Relaxed structures: GeSnSi4N8

In GeSnSi4N8, one Si atom in 8 (site 4 of 4) was replaced by B, Al or Ga. All runs used one cell of 28 atoms, in which the atoms and the lattice relaxed.

B substituting for Si (site 4 of 4) in GeSnSi4N8 (P1), 1 in 8, spin-polarized, relaxed in PBEsol (VASP):
28
Lattice="3.7233 5.4147 0.0007 3.8369 -2.7052 -4.7497 -3.8659 2.7244 -4.73" pbc="T T T"
Ge -0.008 0.036 -9.314
Si 0.96 3.322 -8.304
N 2.216 2.111 -7.94
N 0.441 0.071 -7.519
N 1.229 4.908 -7.428
B 1.863 0.676 -7.093
Si 2.768 5.098 -6.5
Sn -1.046 2.73 -6.016
Sn 4.705 2.699 -5.987
N 3.031 3.663 -5.615
N 1.778 0.972 -5.49
N 4.638 0.847 -5.283
N -1.083 0.887 -5.277
N -0.249 6.413 -5.333
N 0.325 3.662 -4.955
N 6.058 3.651 -4.924
Ge 1.827 2.685 -4.698
Si 1.905 -0.27 -4.244
Si -0.124 5.088 -4.142
Si -0.947 0.709 -3.56
N 4.115 4.934 -3.252
N 3.245 0.051 -3.208
N 1.255 5.439 -3.169
N 2.196 2.696 -2.852
N -0.745 2.261 -2.665
Si 3.765 3.381 -2.361
Si 0.791 2.368 -1.783
N 1.14 0.945 -0.899

Al substituting for Si (site 4 of 4) in GeSnSi4N8 (P1), 1 in 8, spin-polarized, relaxed in PBEsol (VASP):
28
Lattice="3.7674 5.4664 -0.0077 3.8778 -2.7204 -4.7849 -3.9347 2.7738 -4.8067" pbc="T T T"
Ge 3.656 5.547 -9.498
Si 0.914 3.447 -8.456
N 2.283 2.38 -8.123
N 0.234 -0.038 -7.692
N 1.148 4.984 -7.537
Al 1.904 0.71 -7.19
Si 2.679 5.103 -6.62
Sn 4.706 2.772 -6.087
Sn -1.044 2.75 -6.042
N 2.993 3.69 -5.68
N -0.239 6.535 -5.467
N -1.112 0.86 -5.37
N 4.631 0.892 -5.372
N 1.703 1.053 -5.316
N 6.09 3.749 -5.042
N 0.307 3.766 -4.998
Ge 1.802 2.779 -4.645
Si -0.09 5.261 -4.252
Si 1.927 -0.271 -4.202
Si -0.893 0.646 -3.642
N 4.172 4.923 -3.287
N 3.314 0.011 -3.19
N 1.304 5.512 -3.239
N -0.564 2.153 -2.782
N 2.245 2.753 -2.838
Si 3.81 3.417 -2.389
Si 0.871 2.356 -1.788
N 1.199 0.949 -0.847

Ga substituting for Si (site 4 of 4) in GeSnSi4N8 (P1), 1 in 8, spin-polarized, relaxed in PBEsol (VASP):
28
Lattice="3.7694 5.4671 -0.0111 3.8781 -2.7166 -4.7846 -3.9522 2.7878 -4.8305" pbc="T T T"
Ge 3.635 5.571 -9.539
N 2.275 2.433 -8.163
N 0.188 -0.04 -7.729
N 1.124 5 -7.561
Ga 1.897 0.722 -7.208
Si 2.651 5.104 -6.642
Sn -1.051 2.76 -6.054
Sn 4.697 2.783 -6.103
N 2.975 3.692 -5.703
N -0.244 6.555 -5.499
N -1.115 0.862 -5.389
N 4.617 0.903 -5.379
N 1.686 1.066 -5.287
N 6.087 3.759 -5.061
N 0.296 3.783 -5.01
Ge 1.789 2.8 -4.642
Si -0.092 5.287 -4.28
Si 1.925 -0.275 -4.197
Si -0.891 0.642 -3.659
Si 4.84 0.686 -3.657
N 4.17 4.919 -3.299
N 1.299 5.529 -3.258
N 3.315 0.005 -3.184
N -0.538 2.135 -2.798
N 2.244 2.766 -2.839
Si 3.811 3.422 -2.394
Si 0.877 2.356 -1.786
N 1.209 0.953 -0.841
